Crystal record: Y2Al4InGaN8 (C2/m)

Y2Al4InGaN8 was derived from YSc2InN4 (P2/m; itself made from ScN by substitution) by replacing Sc by Al, then replacing 50% of the In by Ga in an ordered pattern.

The geometry is from PBEsol (VASP, 520 eV cutoff) under symmetry constraints. Single-point runs followed with the hybrid HSE06@PBE (GPAW) and r2SCAN (VASP). Values from the machine-learned potential PET-OMat-S follow a separate relaxation.

Computing times, on virtual CPUs of a shared server
Method | k-points | One run
PBEsol (VASP) | 5×5×5 | not given
r2SCAN (VASP) | 5×5×5 | not given
HSE06@PBE (GPAW) | 3×3×3 | 5.6 min on 4 CPUs
PET-OMat-S | n/a | under 1 s on 1 CPU
One run is the wall time to compute the 16-atom cell from scratch, at fixed geometry with those k-points, plus any analysis of its bands, orbitals and charges, which differs between methods.

In PBEsol, the valence edge lies off the points of symmetry and was only roughly located, which at times puts the hole mass 10% or more off.

Monoclinic, C2/m (No. 12), with a = 10.572 Å, b = 6.239 Å, c = 6.206 Å, β = 124.9°
N 8j (0.0162, 0.240, 0.279), 4i (0.2404, 0, 0.717), 4i (0.2602, 0, 0.284)
Al 2d (0, 1/2, 1/2), 2c (0, 0, 1/2), 4f (1/4, 1/4, 1/2)
Y 4e (1/4, 1/4, 0)
Ga 2a (0, 0, 0)
In 2b (0, 1/2, 0)

Y has 6 N at 2.31 Å; Al has 6 N at 2.03 to 2.20 Å; In has 6 N at 2.26 to 2.31 Å.

Property | Method and value
Band gap (eV) | PBEsol gives 0.82, HSE06@PBE gives 1.90, r2SCAN gives 1.34
Formation energy (eV/atom) | PBEsol gives −1.003, PET-OMat-S gives −0.882
Volume per atom (Å³) | PBEsol gives 10.50, PET-OMat-S gives 10.76
Bulk modulus (GPa) | PET-OMat-S gives 188
Harmonic-mean electron mass (m_e) | PBEsol gives 0.210, r2SCAN gives 0.228
Harmonic-mean hole mass (m_e) | PBEsol gives 0.51, r2SCAN gives 0.55

In PBEsol the gap is nearly direct in this ordered cell; the valence edge is mainly N p; the conduction edge is mainly Ga s and Al s.

At 0 K, PET-OMat-S finds a vibration that is very soft or unstable. Its PBEsol energy of mixing from YAl2InN4 and YAl2GaN4 in the P2/m structure is +6 meV/atom.